Crystal record: Hf3ZrC3O (Pmmm)

Hf3ZrC3O was built from Hf3ZrC3N (Pmmm; itself made from HfC by substitution) by replacing N by O.

We optimised the atoms and lattice with plane-wave r2SCAN in VASP, keeping the symmetry. For comparison we relaxed it with PBE (VASP) and the machine-learned potential MACE-MPA-0.

Computing times, on virtual CPUs of a shared server
Method | k-points | One run
r2SCAN (VASP) | 12×9×6 | 3.7 min on 6 CPUs
PBE (VASP) | 12×9×6 | 3.1 min on 2 CPUs
rSCAN (VASP) | 12×9×6 | 3.5 min on 6 CPUs
MACE-MPA-0 | n/a | under 1 s on 1 CPU
One run is the wall time to compute the 8-atom cell from scratch, at fixed geometry with those k-points, plus any analysis of its bands, orbitals and charges, which differs between methods.

The density of states is a broadened average over interpolated bands, and can be 20% or more from the value at the Fermi level itself. The formation energy's elemental references include diamond-cubic C.

Method | Formation energy (eV/atom) | Volume per atom (Å³) | Bulk modulus (GPa) | Density of states at E_F (states/eV per atom)
r2SCAN | −1.623 | 12.39 | n/a | 0.18
PBE | −1.440 | 12.51 | n/a | 0.20
MACE-MPA-0 | −1.456 | 12.46 | 261 | n/a

It has no band gap in r2SCAN, and the states at the Fermi level are mainly Hf d.

At 0 K, MACE-MPA-0 finds no imaginary vibration in a supercell of 32 atoms.

The crystal is orthorhombic (Pmmm). Its primitive cell in JSON:
{"lattice_angstrom": [[3.2724, 0.0, 0.0], [0.0, 4.597, 0.0], [0.0, 0.0, 6.5894]], "species": ["C", "C", "C", "O", "Zr", "Hf", "Hf", "Hf"], "fractional": [[0.5, 0.0, 0.7531], [0.0, 0.5, 0.5], [0.5, 0.0, 0.2469], [0.0, 0.5, 0.0], [0.0, 0.0, 0.0], [0.5, 0.5, 0.7329], [0.0, 0.0, 0.5], [0.5, 0.5, 0.2671]]}